Relaxed structures: Ti3ZnCN

One point defect at a time was put into Ti3ZnCN: C vacancy; Zn-on-Ti antisite (next to 3 N). The perfect cell has 48 atoms. Its lattice was held, and the atoms relaxed.

A neutral C vacancy in Ti3ZnCN (P-3m1), 48-atom cell, relaxed in r2SCAN:
{"group": "P3m1", "cell": {"a": 6.098, "c": 18.191}, "sites": [["C", "1b", "1/3", "2/3", 0.4288], ["C", "3d", 0.0005, 0.5002, 0.5717], ["C", "3d", 0.3319, 0.1659, 0.4294], ["N", "1a", 0, 0, 0.9315], ["N", "1b", "1/3", "2/3", 0.0685], ["N", "3d", 0.0005, 0.5003, 0.9311], ["N", "3d", 0.3334, 0.1667, 0.0683], ["Ti", "1a", 0, 0, 0.1249], ["Ti", "1a", 0, 0, 0.3703], ["Ti", "1b", "1/3", "2/3", 0.6308], ["Ti", "1b", "1/3", "2/3", 0.8738], ["Ti", "1c", "2/3", "1/3", 0.5005], ["Ti", "1c", "2/3", "1/3", 0.9999], ["Ti", "3d", 0.1669, 0.3339, 0.9998], ["Ti", "3d", 0.1719, 0.3439, 0.4985], ["Ti", "3d", 0.3331, 0.1666, 0.8746], ["Ti", "3d", 0.3422, 0.1711, 0.6329], ["Ti", "3d", 0.5, 0, 0.1253], ["Ti", "3d", 0.5013, 0.0027, 0.3688], ["Zn", "1c", "2/3", "1/3", 0.2458], ["Zn", "1c", "2/3", "1/3", 0.7543], ["Zn", "3d", 0.1637, 0.3274, 0.7533], ["Zn", "3d", 0.1655, 0.331, 0.2462]]}

A neutral C vacancy in Ti3ZnCN (P-3m1), 48-atom cell, relaxed in PBEsol:
{"group": "P3m1", "cell": {"a": 6.062, "c": 18.043}, "sites": [["C", "1b", "1/3", "2/3", 0.4289], ["C", "3d", 0.0005, 0.5003, 0.5716], ["C", "3d", 0.332, 0.166, 0.4295], ["N", "1a", 0, 0, 0.9315], ["N", "1b", "1/3", "2/3", 0.0686], ["N", "3d", 0.0006, 0.5003, 0.931], ["N", "3d", 0.3334, 0.1667, 0.0684], ["Ti", "1a", 0, 0, 0.1245], ["Ti", "1a", 0, 0, 0.3703], ["Ti", "1b", "1/3", "2/3", 0.6311], ["Ti", "1b", "1/3", "2/3", 0.874], ["Ti", "1c", "2/3", "1/3", 0.5005], ["Ti", "1c", "2/3", "1/3", 0], ["Ti", "3d", 0, 0.5, 0.1249], ["Ti", "3d", 0.167, 0.3339, 0.9997], ["Ti", "3d", 0.1717, 0.3434, 0.4986], ["Ti", "3d", 0.3331, 0.1666, 0.875], ["Ti", "3d", 0.3414, 0.1707, 0.6326], ["Ti", "3d", 0.5012, 0.0025, 0.3689], ["Zn", "1c", "2/3", "1/3", 0.2459], ["Zn", "1c", "2/3", "1/3", 0.7542], ["Zn", "3d", 0.1632, 0.3265, 0.7533], ["Zn", "3d", 0.1653, 0.3306, 0.2462]]}

A neutral Zn-on-Ti antisite (next to 3 N) in Ti3ZnCN (P-3m1), 48-atom cell, relaxed in r2SCAN:
{"group": "P3m1", "cell": {"a": 6.098, "c": 18.191}, "sites": [["C", "1a", 0, 0, 0.5718], ["C", "1b", "1/3", "2/3", 0.4296], ["C", "3d", 0.3323, 0.1662, 0.4288], ["C", "3d", 0.5001, 0.0002, 0.5716], ["N", "1a", 0, 0, 0.9314], ["N", "1b", "1/3", "2/3", 0.068], ["N", "3d", 0.0009, 0.5005, 0.9303], ["N", "3d", 0.3389, 0.1695, 0.0649], ["Ti", "1a", 0, 0, 0.369], ["Ti", "1b", "1/3", "2/3", 0.6307], ["Ti", "1b", "1/3", "2/3", 0.8732], ["Ti", "1c", "2/3", "1/3", 0.5004], ["Ti", "1c", "2/3", "1/3", 0.9943], ["Ti", "3d", 0.0001, 0.5, 0.37], ["Ti", "3d", 0.1642, 0.3284, 0.9995], ["Ti", "3d", 0.1666, 0.3332, 0.5002], ["Ti", "3d", 0.333, 0.1665, 0.8726], ["Ti", "3d", 0.3334, 0.1667, 0.6307], ["Ti", "3d", 0.5028, 0.0056, 0.1219], ["Zn", "1a", 0, 0, 0.1573], ["Zn", "1c", "2/3", "1/3", 0.246], ["Zn", "1c", "2/3", "1/3", 0.753], ["Zn", "3d", 0.1667, 0.3334, 0.7529], ["Zn", "3d", 0.1837, 0.3673, 0.2482]]}

A neutral Zn-on-Ti antisite (next to 3 N) in Ti3ZnCN (P-3m1), 48-atom cell, relaxed in PBEsol:
{"group": "P3m1", "cell": {"a": 6.062, "c": 18.043}, "sites": [["C", "1a", 0, 0, 0.5716], ["C", "1b", "1/3", "2/3", 0.4296], ["C", "3d", 0.3325, 0.1662, 0.4291], ["C", "3d", 0.5001, 0.0002, 0.5716], ["N", "1a", 0, 0, 0.9313], ["N", "1b", "1/3", "2/3", 0.0679], ["N", "3d", 0.0007, 0.5003, 0.9302], ["N", "3d", 0.3369, 0.1684, 0.0654], ["Ti", "1a", 0, 0, 0.3692], ["Ti", "1b", "1/3", "2/3", 0.6306], ["Ti", "1b", "1/3", "2/3", 0.8736], ["Ti", "1c", "2/3", "1/3", 0.5005], ["Ti", "1c", "2/3", "1/3", 0.9946], ["Ti", "3d", 0.1646, 0.3291, 0.9994], ["Ti", "3d", 0.1666, 0.3333, 0.5002], ["Ti", "3d", 0.3331, 0.1666, 0.8731], ["Ti", "3d", 0.3333, "1/6", 0.6307], ["Ti", "3d", 0.5001, 0.0002, 0.3701], ["Ti", "3d", 0.5027, 0.0053, 0.1215], ["Zn", "1a", 0, 0, 0.1548], ["Zn", "1c", "2/3", "1/3", 0.246], ["Zn", "1c", "2/3", "1/3", 0.7529], ["Zn", "3d", 0.1667, 0.3333, 0.7529], ["Zn", "3d", 0.1818, 0.3637, 0.2484]]}
